Relaxed structures: Ga3AlAs2Bi2

Films of Ga3AlAs2Bi2 with (010) faces were cut to different thicknesses. Each has the bulk's composition, and bare surfaces. Indices refer to the conventional cell of the ordered crystal (Cm). The in-plane lattice was held at the bulk's, and all atoms relaxed.

The (010) surface of Ga3AlAs2Bi2 (Cm), 4.3 Å film, relaxed in PBE (GPAW):
16
Lattice="7.4714 0 0 -2.4613 14.0204 0 0 0 15.1585" pbc="T T F"
Bi 3.922 10.744 5.949
Bi -1.014 7.062 5.975
As 3.882 0.205 6.484
As 1.5 3.559 6.491
Ga -1.326 9.567 7.103
Ga 1.158 5.908 7.243
Ga 3.474 13.106 7.318
Al 3.456 2.426 7.495
Al 2.225 9.436 7.664
Ga 4.705 6.096 7.841
Ga -0.073 12.918 7.916
Ga -0.095 2.557 8.055
As 2.651 7.215 8.675
As 0.269 10.569 8.667
Bi 0.217 0.052 9.184
Bi 5.152 3.734 9.209

The (010) surface of Ga3AlAs2Bi2 (Cm), 6.5 Å film, relaxed in PBE (GPAW):
24
Lattice="7.4714 0 0 -2.4613 14.0204 0 0 0 17.3171" pbc="T T F"
Bi -1.117 6.98 6.135
Bi 3.616 10.45 6.143
As 1.397 3.537 6.36
As 1.051 14.002 6.38
Ga -1.347 9.604 6.946
Ga 3.29 13.081 6.879
Al 3.48 2.374 6.984
Ga 1.304 5.944 6.979
Bi 0.096 0.169 8.659
Ga 0.544 2.937 8.659
Bi 5.28 3.636 8.659
Ga 5.218 6.443 8.659
As 2.742 7.139 8.659
Al 2.564 9.688 8.659
As 0.196 10.618 8.659
Ga 0.247 13.196 8.659
Al 3.48 2.374 10.333
Ga 1.304 5.944 10.338
Ga -1.347 9.604 10.371
Ga 3.29 13.081 10.438
As 1.051 14.002 10.937
As 1.397 3.537 10.957
Bi -1.117 6.98 11.182
Bi 3.616 10.45 11.174

The (010) surface of Ga3AlAs2Bi2 (Cm), 8.6 Å film, relaxed in PBE (GPAW):
32
Lattice="7.4714 0 0 -2.4613 14.0204 0 0 0 19.4756" pbc="T T F"
Bi -1.152 7.02 6.081
Bi 3.685 10.463 6.071
As 1.329 3.513 6.374
As 1.113 13.987 6.377
Ga 3.331 13.052 6.956
Al 3.391 2.335 7.06
Ga 1.16 5.884 7.094
Ga -1.368 9.583 7.081
Ga 4.986 6.34 8.439
Al 2.52 9.618 8.481
Ga 0.331 2.843 8.573
Ga 0.272 13.153 8.599
Bi 0.122 0.097 8.735
Bi 5.122 3.586 8.738
As 2.588 7.091 8.735
As 0.215 10.608 8.737
As 3.818 0.081 10.741
As 1.445 3.597 10.738
Bi -1.109 7.108 10.741
Bi 3.892 10.597 10.738
Ga 1.503 6.143 10.877
Ga -0.899 9.853 10.902
Al 3.751 2.608 10.995
Ga 3.755 13.35 11.036
Ga -0.137 2.572 12.395
Al 2.16 9.345 12.415
Ga -0.071 12.894 12.382
Ga 4.561 6.042 12.519
As 2.343 6.977 13.098
As 0.098 10.524 13.102
Bi 0.079 0.01 13.395
Bi 4.915 3.453 13.404

The (010) surface of Ga3AlAs2Bi2 (Cm), 10.8 Å film, relaxed in PBE (GPAW):
40
Lattice="7.4714 0 0 -2.4613 14.0204 0 0 0 21.6341" pbc="T T F"
Bi -1.15 7.005 6.108
Bi 3.642 10.432 6.096
As 1.291 3.487 6.436
As 1.03 13.94 6.428
Ga 3.268 13.031 6.918
Al 3.363 2.3 7.041
Ga 1.168 5.87 7.1
Ga -1.392 9.574 7.071
Ga 5.028 6.347 8.499
Al 2.492 9.608 8.52
Bi 0.076 0.103 8.639
Bi 5.138 3.587 8.622
Ga 0.334 2.85 8.671
As 2.62 7.09 8.709
As 0.18 10.595 8.728
Ga 0.203 13.131 8.671
As 3.693 0.044 10.817
Al 3.745 2.574 10.817
As 1.464 3.608 10.817
Ga 1.554 6.148 10.817
Bi -1.085 7.059 10.817
Ga -1.001 9.806 10.817
Bi 3.775 10.516 10.817
Ga 3.615 13.273 10.817
As 2.62 7.09 12.925
As 0.18 10.595 12.907
Bi 0.076 0.103 12.995
Ga 0.334 2.85 12.963
Bi 5.138 3.587 13.012
Ga 0.203 13.131 12.963
Ga 5.028 6.347 13.136
Al 2.492 9.608 13.114
Ga 1.168 5.87 14.535
Al 3.363 2.3 14.594
Ga -1.392 9.574 14.563
Ga 3.268 13.031 14.716
As 1.291 3.487 15.198
As 1.03 13.94 15.206
Bi -1.15 7.005 15.526
Bi 3.642 10.432 15.538
